Monoclinic Sc4Ta3NbO16 from first principles

This crystal was built from ScTaO4 (P2/c) by rearranging the Sc and Ta atoms into a pattern of space group Pnc2, then replacing 25% of the Ta by Nb in an ordered pattern.

r2SCAN: meta-GGA DFT (VASP), gave the structure
HSE06: hybrid DFT (Quantum ESPRESSO), at the r2SCAN geometry
PBEsol: plane-wave DFT (VASP), relaxed for itself

Computing times, on virtual CPUs of a shared Intel Xeon server
Method | k-points | One run
r2SCAN (VASP) | 4×4×4 | not given
PBEsol (VASP) | 4×4×4 | not given
HSE06 (Quantum ESPRESSO) | 2×2×2 | 27 min on 16 CPUs
One run is the wall time to compute the 24-atom cell from scratch, at fixed geometry with those k-points, plus any analysis of its bands, orbitals and charges, which differs between methods.

Optical values are for the mean permittivity over polarisations, from direct transitions, broadened by 0.1 eV or more, and lack excitons, local fields and phonons. They have a k-mesh of their own (6×6×6), which can leave them a few per cent off. For HSE06 they come from the transitions of r2SCAN, all moved by the difference between the direct gaps, which can jump by a few tenths of an eV where that gap changes its k-point or its bands. The onset of absorption is not the band gap. In tests on known crystals, it was typically 23% too low in PBEsol and 8% too low in r2SCAN, but 9% too high with the hybrid HSE06. In tests on transparent crystals, the index at 589 nm was typically 11% too high in PBEsol and 6% too high in r2SCAN, and 3 or 4% off with the hybrid HSE06.

The crystal is monoclinic, C2 (No. 5), with a = 9.592 Å, b = 11.404 Å, c = 7.029 Å, β = 132.9°. Its sites are O 4c (0.300, 0.3190, 0.340), 4c (0.198, 0.3195, 0.658), 4c (0.052, 0.4301, 0.815), 4c (0.450, 0.4299, 0.189), 4c (0.487, 0.1802, 0.187), 4c (0.013, 0.1795, 0.813), 4c (0.211, 0.0695, 0.660), 4c (0.290, 0.0691, 0.342); Sc 4c (0.250, 0.2870, 0.001), 2a (0, 0.5371, 0), 2a (0, 0.0373, 0); Nb 2b (0, 0.9675, 1/2); Ta 2b (0, 0.4640, 1/2), 4c (0.250, 0.2150, 0.499).

Property | r2SCAN | HSE06 | PBEsol
Band gap (eV) | 3.90 | 5.02 | 3.39
Formation energy (eV/atom) | −3.469 | n/a | −3.248
Volume per atom (Å³) | 11.73 | n/a | 11.59
Onset of strong absorption (10 per μm), in eV | 4.43 | 5.47 | 3.97
Reflectance at 589 nm (%) | 15.4 | 13.4 | 18.0
Refractive index at 589 nm | 2.29 | 2.16 | 2.48

In r2SCAN the gap is direct in this ordered cell; the valence edge is mainly O p; the conduction edge is mainly Nb d and Ta d.